Relaxed structures: BN

In BN, a fraction x of the N atoms was replaced by P. Every composition used one cell of 8 atoms with 4 of these sites, and the atoms and the lattice relaxed.

BN (Fmm2), relaxed in r2SCAN+rVV10 (VASP):
{"group": "Fmm2", "cell": {"a": 2.504, "b": 6.532, "c": 4.329}, "sites": [["B", "4a", 0, 0, 0.0001], ["N", "4a", 0, 0, 0.6665]]}

BN (Fmm2), relaxed in LDA (GPAW):
{"group": "Fmm2", "cell": {"a": 2.49, "b": 6.436, "c": 4.305}, "sites": [["B", "4a", 0, 0, 0.0001], ["N", "4a", 0, 0, 0.6665]]}

B4PN3 (Imm2), unstable to distortion according to a learned potential, relaxed in r2SCAN+rVV10 (VASP):
{"group": "Imm2", "cell": {"a": 5.383, "b": 6.906, "c": 4.642}, "sites": [["B", "2a", 0, 0, 0.9467], ["B", "2b", 0, 0.5, 0.5112], ["B", "4c", 0.2148, 0.5, 0.0211], ["N", "2b", 0, 0.5, 0.8362], ["N", "4c", 0.2356, 0.5, 0.3338], ["P", "2a", 0, 0, 0.3297]]}

B4PN3 (Imm2), unstable to distortion according to a learned potential, relaxed in rev-vdW-DF2 (VASP):
{"group": "Imm2", "cell": {"a": 5.4, "b": 6.854, "c": 4.655}, "sites": [["B", "2a", 0, 0, 0.9466], ["B", "2b", 0, 0.5, 0.5112], ["B", "4c", 0.2149, 0.5, 0.0211], ["N", "2b", 0, 0.5, 0.8362], ["N", "4c", 0.2356, 0.5, 0.3339], ["P", "2a", 0, 0, 0.3296]]}

B4PN3 (Imm2), unstable to distortion according to a learned potential, relaxed in LDA (GPAW):
{"group": "Imm2", "cell": {"a": 5.35, "b": 6.755, "c": 4.614}, "sites": [["B", "2a", 0, 0, 0.9454], ["B", "2b", 0, 0.5, 0.5112], ["B", "4c", 0.2144, 0.5, 0.0216], ["N", "2b", 0, 0.5, 0.8357], ["N", "4c", 0.2355, 0.5, 0.3343], ["P", "2a", 0, 0, 0.3295]]}

B2PN (Amm2), relaxed in r2SCAN+rVV10 (VASP):
{"group": "Amm2", "cell": {"a": 2.828, "b": 6.964, "c": 5.029}, "sites": [["B", "2a", 0, 0, 0.0406], ["B", "2b", 0.5, 0, 0.4558], ["N", "2b", 0.5, 0, 0.1677], ["P", "2a", 0, 0, 0.6692]]}

B2PN (Amm2), relaxed in rev-vdW-DF2 (VASP):
{"group": "Amm2", "cell": {"a": 2.837, "b": 6.841, "c": 5.044}, "sites": [["B", "2a", 0, 0, 0.0407], ["B", "2b", 0.5, 0, 0.4555], ["N", "2b", 0.5, 0, 0.1677], ["P", "2a", 0, 0, 0.6692]]}

B2PN (Amm2), relaxed in LDA (GPAW):
{"group": "Amm2", "cell": {"a": 2.806, "b": 6.714, "c": 5.006}, "sites": [["B", "2a", 0, 0, 0.0418], ["B", "2b", 0.5, 0, 0.4545], ["N", "2b", 0.5, 0, 0.1671], ["P", "2a", 0, 0, 0.6698]]}

B4P3N (Imm2), relaxed in rev-vdW-DF2 (VASP):
{"group": "Imm2", "cell": {"a": 6.107, "b": 7.172, "c": 5.246}, "sites": [["B", "2a", 0, 0, 0.8066], ["B", "2b", 0, 0.5, 0.2334], ["B", "4c", 0.2111, 0, 0.2287], ["N", "2a", 0, 0, 0.0864], ["P", "2b", 0, 0.5, 0.5817], ["P", "4c", 0.2346, 0, 0.584]]}

B4P3N (Imm2), relaxed in LDA (GPAW):
{"group": "Imm2", "cell": {"a": 6.051, "b": 7.083, "c": 5.2}, "sites": [["B", "2a", 0, 0, 0.7337], ["B", "2b", 0, 0.5, 0.3072], ["B", "4c", 0.2108, 0.5, 0.7282], ["N", "2b", 0, 0.5, 0.5864], ["P", "2a", 0, 0, 0.0823], ["P", "4c", 0.2342, 0.5, 0.0838]]}

BP (Fmm2), relaxed in r2SCAN+rVV10 (VASP):
{"group": "Fmm2", "cell": {"a": 3.202, "b": 7.528, "c": 5.535}, "sites": [["B", "4a", 0, 0, 0.0001], ["P", "4a", 0, 0, 0.6665]]}

BP (Fmm2), relaxed in LDA (GPAW):
{"group": "Fmm2", "cell": {"a": 3.185, "b": 7.259, "c": 5.503}, "sites": [["B", "4a", 0, 0, 0.0001], ["P", "4a", 0, 0, 0.6665]]}
